Relaxed structures: Mo3Se4

In Mo3Se4, one Se atom in 16 (3-fold site) was replaced by Te or I. All runs used one cell of 28 atoms, in which the atoms and the lattice relaxed.

Mo3Se4 (R-3), relaxed in r2SCAN+SOC (our DFT code):
{"group": "R-3", "cell": {"a": 9.773, "c": 11.342}, "sites": [["Mo", "18f", 0.0148, 0.8515, 0.4], ["Se", "6c", 0, 0, 0.221], ["Se", "18f", 0.0128, 0.6364, 0.2511]]}

Mo3Se4 (R-3), relaxed in CAM-B3LYP (our DFT code):
{"group": "R-3", "cell": {"a": 10.163, "c": 11.27}, "sites": [["Mo", "18f", 0.0105, 0.8556, 0.4024], ["Se", "6c", 0, 0, 0.2237], ["Se", "18f", 0.0197, 0.7176, 0.5905]]}

Te substituting for Se (3-fold site) in Mo3Se4 (R-3), 1 in 16, relaxed in r2SCAN (our DFT code):
{"group": "R3", "cell": {"a": 9.828, "c": 22.567}, "sites": [["Mo", "9b", 0.0139, 0.8518, 0.2997], ["Mo", "9b", 0.0147, 0.8511, 0.7999], ["Mo", "9b", 0.1618, 0.014, 0.6994], ["Mo", "9b", 0.162, 0.0143, 0.1993], ["Se", "3a", 0, 0, 0.1092], ["Se", "3a", 0, 0, 0.3898], ["Se", "3a", 0, 0, 0.6093], ["Se", "9b", 0.0148, 0.6374, 0.3739], ["Se", "9b", 0.0151, 0.6382, 0.8741], ["Se", "9b", 0.0443, 0.3489, 0.9588], ["Se", "9b", 0.0444, 0.3485, 0.4587], ["Te", "3a", 0, 0, 0.9003]]}

Te substituting for Se (3-fold site) in Mo3Se4 (R-3), 1 in 16, relaxed in PBEsol (our DFT code):
{"group": "R3", "cell": {"a": 9.512, "c": 22.255}, "sites": [["Mo", "9b", 0.018, 0.8476, 0.3025], ["Mo", "9b", 0.0193, 0.8472, 0.8024], ["Mo", "9b", 0.1707, 0.0192, 0.1967], ["Mo", "9b", 0.1709, 0.0193, 0.6968], ["Se", "3a", 0, 0, 0.1064], ["Se", "3a", 0, 0, 0.3927], ["Se", "3a", 0, 0, 0.6066], ["Se", "9b", 0.0049, 0.6286, 0.3753], ["Se", "9b", 0.0057, 0.6297, 0.8755], ["Se", "9b", 0.0427, 0.3398, 0.9572], ["Se", "9b", 0.0433, 0.3394, 0.4573], ["Te", "3a", 0, 0, 0.903]]}

Te substituting for Se (3-fold site) in Mo3Se4 (R-3), 1 in 16, relaxed in r2SCAN+SOC (our DFT code):
{"group": "R3", "cell": {"a": 9.839, "c": 22.544}, "sites": [["Mo", "9b", 0.014, 0.8519, 0.2997], ["Mo", "9b", 0.0147, 0.8512, 0.7998], ["Mo", "9b", 0.1618, 0.0141, 0.6995], ["Mo", "9b", 0.1619, 0.0143, 0.1994], ["Se", "3a", 0, 0, 0.1093], ["Se", "3a", 0, 0, 0.3898], ["Se", "3a", 0, 0, 0.6094], ["Se", "9b", 0.0148, 0.6371, 0.3736], ["Se", "9b", 0.0152, 0.6381, 0.8738], ["Se", "9b", 0.0446, 0.349, 0.959], ["Se", "9b", 0.0447, 0.3486, 0.4589], ["Te", "3a", 0, 0, 0.9003]]}

Te substituting for Se (3-fold site) in Mo3Se4 (R-3), 1 in 16, relaxed in HSE06 (our DFT code):
{"group": "R3", "cell": {"a": 9.738, "c": 22.584}, "sites": [["Mo", "9b", 0.0148, 0.8519, 0.2993], ["Mo", "9b", 0.0155, 0.8512, 0.7994], ["Mo", "9b", 0.1625, 0.0148, 0.1998], ["Mo", "9b", 0.1625, 0.0148, 0.6999], ["Se", "3a", 0, 0, 0.1105], ["Se", "3a", 0, 0, 0.3885], ["Se", "3a", 0, 0, 0.6106], ["Se", "9b", 0.0134, 0.6363, 0.3741], ["Se", "9b", 0.0138, 0.6376, 0.8745], ["Se", "9b", 0.0443, 0.3471, 0.4585], ["Se", "9b", 0.0443, 0.347, 0.9585], ["Te", "3a", 0, 0, 0.8989]]}

I substituting for Se (3-fold site) in Mo3Se4 (R-3), 1 in 16, relaxed in r2SCAN (our DFT code):
{"group": "R3", "cell": {"a": 9.912, "c": 22.281}, "sites": [["I", "3a", 0, 0, 0.9032], ["Mo", "9b", 0.0138, 0.8533, 0.2999], ["Mo", "9b", 0.0151, 0.8511, 0.7989], ["Mo", "9b", 0.1614, 0.0149, 0.6998], ["Mo", "9b", 0.1622, 0.0158, 0.1987], ["Se", "3a", 0, 0, 0.1075], ["Se", "3a", 0, 0, 0.3914], ["Se", "3a", 0, 0, 0.6084], ["Se", "9b", 0.015, 0.6337, 0.3729], ["Se", "9b", 0.0166, 0.6337, 0.8719], ["Se", "9b", 0.0464, 0.3536, 0.9602], ["Se", "9b", 0.0483, 0.35, 0.4609]]}

I substituting for Se (3-fold site) in Mo3Se4 (R-3), 1 in 16, relaxed in PBEsol (our DFT code):
{"group": "R3", "cell": {"a": 9.569, "c": 22.079}, "sites": [["I", "3a", 0, 0, 0.9041], ["Mo", "9b", 0.0178, 0.8486, 0.3026], ["Mo", "9b", 0.0197, 0.8463, 0.8022], ["Mo", "9b", 0.1699, 0.0195, 0.6974], ["Mo", "9b", 0.1716, 0.0206, 0.1962], ["Se", "3a", 0, 0, 0.1053], ["Se", "3a", 0, 0, 0.3937], ["Se", "3a", 0, 0, 0.6063], ["Se", "9b", 0.0051, 0.6269, 0.3747], ["Se", "9b", 0.007, 0.6255, 0.8737], ["Se", "9b", 0.0436, 0.3435, 0.9582], ["Se", "9b", 0.0463, 0.3411, 0.4586]]}

I substituting for Se (3-fold site) in Mo3Se4 (R-3), 1 in 16, relaxed in r2SCAN+SOC (our DFT code):
{"group": "R3", "cell": {"a": 9.913, "c": 22.268}, "sites": [["I", "3a", 0, 0, 0.9033], ["Mo", "9b", 0.0138, 0.8533, 0.2999], ["Mo", "9b", 0.0151, 0.8511, 0.799], ["Mo", "9b", 0.1614, 0.0149, 0.6998], ["Mo", "9b", 0.1622, 0.0157, 0.1987], ["Se", "3a", 0, 0, 0.1074], ["Se", "3a", 0, 0, 0.3914], ["Se", "3a", 0, 0, 0.6083], ["Se", "9b", 0.015, 0.6336, 0.3728], ["Se", "9b", 0.0166, 0.6336, 0.8718], ["Se", "9b", 0.0466, 0.3535, 0.9603], ["Se", "9b", 0.0485, 0.3501, 0.461]]}

I substituting for Se (3-fold site) in Mo3Se4 (R-3), 1 in 16, relaxed in HSE06 (VASP):
{"group": "R3", "cell": {"a": 9.868, "c": 22.273}, "sites": [["I", "3a", 0, 0, 0.9008], ["Mo", "9b", 0.0151, 0.8539, 0.2992], ["Mo", "9b", 0.0162, 0.8518, 0.798], ["Mo", "9b", 0.1614, 0.0157, 0.7004], ["Mo", "9b", 0.1618, 0.0161, 0.1993], ["Se", "3a", 0, 0, 0.1089], ["Se", "3a", 0, 0, 0.3898], ["Se", "3a", 0, 0, 0.6096], ["Se", "9b", 0.015, 0.632, 0.3726], ["Se", "9b", 0.0165, 0.6316, 0.8718], ["Se", "9b", 0.0488, 0.3535, 0.9608], ["Se", "9b", 0.0507, 0.3504, 0.4616]]}
